Computed properties of Ga4AlP2Sb3 (R3m)

This crystal was modelled from Ga4AlAs2Sb3 (R3m; itself made from GaSb by substitution) by replacing As by P.

VASP relaxed the cell in PBEsol, with PBE PAW potentials (Al, P, Ga_d, Sb), a 520 eV cutoff, Gaussian smearing of 0.1 eV. A copy was also relaxed with the machine-learned potential PET-OMat-S.

Computing times, on virtual CPUs of a shared server
Method | k-points | One run
PBEsol (VASP) | 9×9×9 | 4.2 min on 4 CPUs
r2SCAN (VASP) | 9×9×9 | 9.9 min on 6 CPUs
PET-OMat-S | n/a | under 1 s on 1 CPU
One run is the wall time to compute the 10-atom cell from scratch, at fixed geometry with those k-points, plus any analysis of its bands, orbitals and charges, which differs between methods.

The formation energy's elemental references include orthorhombic P.

data_Ga4AlP2Sb3
_symmetry_space_group_name_H-M 'R3m'
_symmetry_Int_Tables_number 160
_cell_length_a 4.142
_cell_length_b 4.142
_cell_length_c 50.99
_cell_angle_alpha 90
_cell_angle_beta 90
_cell_angle_gamma 120
loop_
_atom_site_label
_atom_site_fract_x
_atom_site_fract_y
_atom_site_fract_z
Al1 0 0 0.7997
Ga1 0 0 0.0021
Ga2 0 0 0.3948
Ga3 0 0 0.2049
Ga4 0 0 0.5976
P1 0 0 0.3487
P2 0 0 0.5515
Sb1 0 0 0.7476
Sb2 0 0 0.153
Sb3 0 0 0.9502

Al has 4 Sb at 2.60 to 2.66 Å.

Formation energy (eV/atom): PBEsol gives −0.151, PET-OMat-S gives −0.179
Volume per atom (Å³): PBEsol gives 25.25, PET-OMat-S gives 26.37
Bulk modulus (GPa): PET-OMat-S gives 53

It has no band gap in PBEsol.

At 0 K, PET-OMat-S finds no imaginary vibration in a supercell of 40 atoms.